WMoSTe3 (Pmn21)

This crystal was built from WMoSSe3 (Pmn21; itself made from WSe2 by substitution) by replacing Se by Te.

Method
VASP relaxed the cell in PBE+D3(BJ), with PBE PAW potentials (S, Mo_sv, Te, W_sv), a 450 eV cutoff, Gaussian smearing of 0.02 eV. That geometry also served for the hybrid HSE06 (VASP). A copy was also relaxed with the machine-learned potential PET-OMAD-S+D3(BJ).

Computing times, on virtual CPUs of a shared server
Method | k-points | One run
PBE+D3(BJ) (VASP) | 8×2×5 | 3.8 min on 2 CPUs
HSE06 (VASP) | 5×1×3 | 8.4 min on 6 CPUs
PET-OMAD-S+D3(BJ) | n/a | under 1 s on 1 CPU
One run is the wall time to compute the 12-atom cell from scratch, at fixed geometry with those k-points, plus any analysis of its bands, orbitals and charges, which differs between methods.

The HSE06 k-mesh misses a band edge, which was reached by a step of 0.13 eV along the PBE+D3(BJ) bands. Spin-orbit coupling is left out of the properties listed below, though the crystal holds Te and W. The formation energy's elemental references include the S8 molecule.

Structure
The crystal is orthorhombic (Pmn21). Its primitive cell in POSCAR format:
WMoSTe3
1.0
0 3.4051 0
0 0 13.6218
5.8715 0 0
S Te Mo W
2 6 2 2
Direct
0.5 0.8942 0.1652
0 0.1058 0.6652
0.5 0.3624 0.8302
0.5 0.1388 0.1687
0.5 0.637 0.8355
0 0.8612 0.6687
0 0.363 0.3355
0 0.6376 0.3302
0.5 0.0007 0.8337
0 0.9993 0.3337
0.5 0.499 0.1666
0 0.501 0.6666

Stability
At 0 K, PET-OMAD-S+D3(BJ) finds no imaginary vibration in a supercell of 24 atoms.

Properties
Band gap (eV): PBE+D3(BJ) gives 0.67, HSE06 gives 1.06
Formation energy (eV/atom): PBE+D3(BJ) gives −0.317, PET-OMAD-S+D3(BJ) gives −0.324
Volume per atom (Å³): PBE+D3(BJ) gives 22.70, PET-OMAD-S+D3(BJ) gives 21.51
Bulk modulus (GPa): PET-OMAD-S+D3(BJ) gives 68

In PBE+D3(BJ) the gap is nearly direct; the valence edge is mainly Mo d and W d; the conduction edge is mainly Mo d.